Relaxed structures: Li2HfN2

In Li2HfN2, every Hf atom was replaced by Ti or Sn. Each began in the structure of Li2HfN2, and the atoms and the lattice relaxed within its symmetry.

Li2HfN2 (P-3m1), relaxed in r2SCAN (VASP):
{"group": "P-3m1", "cell": {"a": 3.235, "c": 5.421}, "sites": [["Hf", "1a", 0, 0, 0], ["Li", "2d", "1/3", "2/3", 0.3834], ["N", "2d", "1/3", "2/3", 0.7791]]}

Li2HfN2 (P-3m1), relaxed in PBEsol (VASP):
{"group": "P-3m1", "cell": {"a": 3.223, "c": 5.417}, "sites": [["Hf", "1a", 0, 0, 0], ["Li", "2d", "1/3", "2/3", 0.382], ["N", "2d", "1/3", "2/3", 0.7796]]}

Li2HfN2 (P-3m1), relaxed in HSE06 (VASP):
{"group": "P-3m1", "cell": {"a": 3.229, "c": 5.407}, "sites": [["Hf", "1a", 0, 0, 0], ["Li", "2d", "1/3", "2/3", 0.3835], ["N", "2d", "1/3", "2/3", 0.7797]]}

Li2SnN2 (P-3m1), relaxed in r2SCAN (VASP):
{"group": "P-3m1", "cell": {"a": 3.26, "c": 5.435}, "sites": [["Li", "2d", "1/3", "2/3", 0.3785], ["N", "2d", "1/3", "2/3", 0.7737], ["Sn", "1a", 0, 0, 0]]}

Li2SnN2 (P-3m1), relaxed in HSE06 (VASP):
{"group": "P-3m1", "cell": {"a": 3.243, "c": 5.425}, "sites": [["Li", "2d", "1/3", "2/3", 0.3792], ["N", "2d", "1/3", "2/3", 0.7754], ["Sn", "1a", 0, 0, 0]]}

Li2TiN2 (P-3m1), held on the lattice of Li2HfN2, relaxed in r2SCAN (VASP):
{"group": "P-3m1", "cell": {"a": 3.235, "c": 5.42}, "sites": [["Li", "2d", "1/3", "2/3", 0.3643], ["N", "2d", "1/3", "2/3", 0.7938], ["Ti", "1a", 0, 0, 0]]}

Li2TiN2 (P-3m1), held on the lattice of Li2HfN2, relaxed in PBEsol (VASP):
{"group": "P-3m1", "cell": {"a": 3.223, "c": 5.417}, "sites": [["Li", "2d", "1/3", "2/3", 0.3625], ["N", "2d", "1/3", "2/3", 0.7957], ["Ti", "1a", 0, 0, 0]]}

Li2TiN2 (P-3m1), held on the lattice of Li2HfN2, relaxed in HSE06 (VASP):
{"group": "P-3m1", "cell": {"a": 3.229, "c": 5.407}, "sites": [["Li", "2d", "1/3", "2/3", 0.3647], ["N", "2d", "1/3", "2/3", 0.7959], ["Ti", "1a", 0, 0, 0]]}
